Relaxed structures: Pb2ZrTiO6

A uniaxial stress strained Pb2ZrTiO6 along [001]. Positive strain is tensile. The atoms and the rest of the lattice relaxed, so that the only stress is the imposed one.

Pb2ZrTiO6 (I4mm), relaxed in PBE (CP2K):
{"group": "I4mm", "cell": {"a": 5.694, "c": 8.727}, "sites": [["O", "2a", 0, 0, 0.51], ["O", "2a", 0, 0, 0.9923], ["O", "8c", 0.2432, 0.2432, 0.7447], ["Pb", "4b", 0, 0.5, 0.066], ["Ti", "2a", 0, 0, 0.7871], ["Zr", "2a", 0, 0, 0.29]]}

Pb2ZrTiO6 (I4mm), +0.8% uniaxial strain along [001], relaxed in PBEsol (VASP):
{"group": "I4mm", "cell": {"a": 5.658, "c": 8.362}, "sites": [["O", "2a", 0, 0, 0.0006], ["O", "2a", 0, 0, 0.5171], ["O", "8c", 0.2426, 0.2426, 0.7466], ["Pb", "4b", 0, 0.5, 0.0596], ["Ti", "2a", 0, 0, 0.7826], ["Zr", "2a", 0, 0, 0.2844]]}

Pb2ZrTiO6 (I4mm), +0.8% uniaxial strain along [001], relaxed in PBE (CP2K):
{"group": "I4mm", "cell": {"a": 5.684, "c": 8.797}, "sites": [["O", "2a", 0, 0, 0.509], ["O", "2a", 0, 0, 0.9911], ["O", "8c", 0.2432, 0.2432, 0.7442], ["Pb", "4b", 0, 0.5, 0.0671], ["Ti", "2a", 0, 0, 0.788], ["Zr", "2a", 0, 0, 0.2911]]}

Pb2ZrTiO6 (I4mm), +1.6% uniaxial strain along [001], relaxed in PBEsol (VASP):
{"group": "I4mm", "cell": {"a": 5.647, "c": 8.429}, "sites": [["O", "2a", 0, 0, 0.5161], ["O", "2a", 0, 0, 0.9995], ["O", "8c", 0.2426, 0.2426, 0.7459], ["Pb", "4b", 0, 0.5, 0.0608], ["Ti", "2a", 0, 0, 0.7837], ["Zr", "2a", 0, 0, 0.2857]]}

Pb2ZrTiO6 (I4mm), +1.6% uniaxial strain along [001], relaxed in PBE (CP2K):
{"group": "I4mm", "cell": {"a": 5.674, "c": 8.867}, "sites": [["O", "2a", 0, 0, 0.508], ["O", "2a", 0, 0, 0.9898], ["O", "8c", 0.2433, 0.2433, 0.7437], ["Pb", "4b", 0, 0.5, 0.0682], ["Ti", "2a", 0, 0, 0.7887], ["Zr", "2a", 0, 0, 0.2923]]}

Pb2ZrTiO6 (I4mm), +2.4% uniaxial strain along [001], relaxed in PBEsol (VASP):
{"group": "I4mm", "cell": {"a": 5.636, "c": 8.495}, "sites": [["O", "2a", 0, 0, 0.5151], ["O", "2a", 0, 0, 0.9983], ["O", "8c", 0.2426, 0.2426, 0.7453], ["Pb", "4b", 0, 0.5, 0.0619], ["Ti", "2a", 0, 0, 0.7848], ["Zr", "2a", 0, 0, 0.287]]}

Pb2ZrTiO6 (I4mm), +2.4% uniaxial strain along [001], relaxed in PBE (CP2K):
{"group": "I4mm", "cell": {"a": 5.664, "c": 8.937}, "sites": [["O", "2a", 0, 0, 0.5072], ["O", "2a", 0, 0, 0.9884], ["O", "8c", 0.2433, 0.2433, 0.7433], ["Pb", "4b", 0, 0.5, 0.0694], ["Ti", "2a", 0, 0, 0.7893], ["Zr", "2a", 0, 0, 0.2934]]}

Pb2ZrTiO6 (I4mm), +2.4% uniaxial strain along [001], other dimensions held, relaxed in PBEsol (VASP):
{"group": "I4mm", "cell": {"a": 5.669, "c": 8.495}, "sites": [["O", "2a", 0, 0, 0.5145], ["O", "2a", 0, 0, 0.9973], ["O", "8c", 0.2428, 0.2428, 0.7453], ["Pb", "4b", 0, 0.5, 0.0634], ["Ti", "2a", 0, 0, 0.7841], ["Zr", "2a", 0, 0, 0.2865]]}

Pb2ZrTiO6 (I4mm), +2.4% uniaxial strain along [001], other dimensions held, relaxed in PBE (CP2K):
{"group": "I4mm", "cell": {"a": 5.694, "c": 8.937}, "sites": [["O", "2a", 0, 0, 0.5067], ["O", "2a", 0, 0, 0.9873], ["O", "8c", 0.2435, 0.2435, 0.7433], ["Pb", "4b", 0, 0.5, 0.0707], ["Ti", "2a", 0, 0, 0.7887], ["Zr", "2a", 0, 0, 0.2931]]}
